Relaxed structures: InAlPAs

In InAlPAs, one P atom in 8 (next to 1 Al and 3 In) was replaced by Si, S or Ge. All runs used one cell of 32 atoms, in which the atoms and the lattice relaxed.

InAlPAs (R3m), relaxed in LAK (VASP):
{"group": "R3m", "cell": {"a": 4.136, "c": 40.627}, "sites": [["Al", "3a", 0, 0, 0.06], ["Al", "3a", 0, 0, 0.5648], ["As", "3a", 0, 0, 0.5042], ["As", "3a", 0, 0, 0.746], ["In", "3a", 0, 0, 0.3126], ["In", "3a", 0, 0, 0.8119], ["P", "3a", 0, 0, 0.0018], ["P", "3a", 0, 0, 0.2486]]}

Si substituting for P (next to 1 Al and 3 In) in InAlPAs (R3m), 1 in 8, spin-polarized, relaxed in PBEsol (VASP):
{"group": "R3m", "cell": {"a": 8.149, "c": 40.397}, "sites": [["Al", "3a", 0, 0, 0.435], ["Al", "3a", 0, 0, 0.938], ["Al", "9b", 0.0001, 0.5001, 0.4348], ["Al", "9b", 0.0003, 0.5001, 0.9402], ["As", "3a", 0, 0, 0.2536], ["As", "3a", 0, 0, 0.4953], ["As", "9b", 0.0006, 0.5003, 0.4958], ["As", "9b", 0.0025, 0.5012, 0.2531], ["In", "3a", 0, 0, 0.1885], ["In", "3a", 0, 0, 0.6872], ["In", "9b", 0.002, 0.501, 0.1885], ["In", "9b", 0.0036, 0.5018, 0.6885], ["P", "3a", 0, 0, 0.751], ["P", "9b", 0.0023, 0.5011, 0.9987], ["P", "9b", 0.1675, 0.3349, 0.0852], ["Si", "3a", 0, 0, 0.9972]]}

S substituting for P (next to 1 Al and 3 In) in InAlPAs (R3m), 1 in 8, relaxed in PBEsol (VASP):
{"group": "R3m", "cell": {"a": 8.18, "c": 40.072}, "sites": [["Al", "3a", 0, 0, 0.4347], ["Al", "3a", 0, 0, 0.9394], ["Al", "9b", 0.0006, 0.5003, 0.435], ["Al", "9b", 0.0006, 0.5003, 0.9392], ["As", "3a", 0, 0, 0.2534], ["As", "3a", 0, 0, 0.4959], ["As", "9b", 0.0003, 0.5001, 0.4959], ["As", "9b", 0.167, 0.3339, 0.5873], ["In", "3a", 0, 0, 0.1876], ["In", "3a", 0, 0, 0.6884], ["In", "9b", 0.1669, 0.3338, 0.5213], ["In", "9b", 0.1731, 0.3462, 0.0218], ["P", "3a", 0, 0, 0.7518], ["P", "9b", 0.0013, 0.5007, 0.7518], ["P", "9b", 0.1682, 0.3364, 0.3313], ["S", "3a", 0, 0, 0.9981]]}

Ge substituting for P (next to 1 Al and 3 In) in InAlPAs (R3m), 1 in 8, spin-polarized, relaxed in PBEsol (VASP):
{"group": "R3m", "cell": {"a": 8.157, "c": 40.412}, "sites": [["Al", "3a", 0, 0, 0.4353], ["Al", "3a", 0, 0, 0.9369], ["Al", "9b", 0.0003, 0.5002, 0.4351], ["Al", "9b", 0.0006, 0.5003, 0.94], ["As", "3a", 0, 0, 0.2535], ["As", "3a", 0, 0, 0.4954], ["As", "9b", 0.0006, 0.5003, 0.4959], ["As", "9b", 0.0033, 0.5017, 0.2529], ["Ge", "3a", 0, 0, 0.9966], ["In", "3a", 0, 0, 0.1883], ["In", "3a", 0, 0, 0.6875], ["In", "9b", 0.0004, 0.5002, 0.6889], ["In", "9b", 0.0021, 0.5011, 0.1882], ["P", "3a", 0, 0, 0.7511], ["P", "9b", 0.0016, 0.5008, 0.9987], ["P", "9b", 0.1675, 0.335, 0.0854]]}

Ge substituting for P (next to 1 Al and 3 In) in InAlPAs (R3m), 1 in 8, spin-polarized, relaxed in LAK (VASP):
{"group": "R3m", "cell": {"a": 8.274, "c": 40.999}, "sites": [["Al", "3a", 0, 0, 0.4358], ["Al", "3a", 0, 0, 0.9367], ["Al", "9b", 0.0002, 0.5001, 0.9401], ["Al", "9b", 0.0003, 0.5001, 0.4355], ["As", "3a", 0, 0, 0.254], ["As", "3a", 0, 0, 0.4954], ["As", "9b", 0.0032, 0.5016, 0.2529], ["As", "9b", 0.1668, 0.3335, 0.8291], ["Ge", "3a", 0, 0, 0.9962], ["In", "3a", 0, 0, 0.1884], ["In", "3a", 0, 0, 0.6876], ["In", "9b", 0.0019, 0.501, 0.1876], ["In", "9b", 0.1678, 0.3356, 0.0223], ["P", "3a", 0, 0, 0.7514], ["P", "9b", 0.0005, 0.5002, 0.9983], ["P", "9b", 0.1677, 0.3354, 0.0856]]}
